Relaxed structures: SrMgSe2

One point defect at a time was put into strained SrMgSe2: Mg vacancy; Se vacancy; Li interstitial. The perfect cell has 28 atoms. Its lattice was held, and the atoms relaxed.

A neutral Li interstitial in SrMgSe2 (R-3m), under -1.5% of biaxial strain in the (0001) plane ({111} on the underlying cubic axes), 28-atom cell, relaxed in PBEsol (VASP):
{"group": "R3", "cell": {"a": 10.749, "c": 20.399}, "sites": [["Li", "3a", 0, 0, 0.3368], ["Mg", "3a", 0, 0, 0.7087], ["Mg", "9b", 0.0579, 0.7937, 0.3777], ["Mg", "9b", 0.1405, 0.428, 0.7077], ["Se", "3a", 0, 0, 0.4499], ["Se", "3a", 0, 0, 0.9701], ["Se", "9b", 0.0459, 0.8061, 0.1119], ["Se", "9b", 0.0524, 0.8159, 0.6352], ["Se", "9b", 0.1414, 0.4313, 0.4483], ["Se", "9b", 0.1472, 0.4339, 0.9686], ["Sr", "3a", 0, 0, 0.1969], ["Sr", "9b", 0.0455, 0.8085, 0.8761], ["Sr", "9b", 0.1435, 0.426, 0.2077]]}
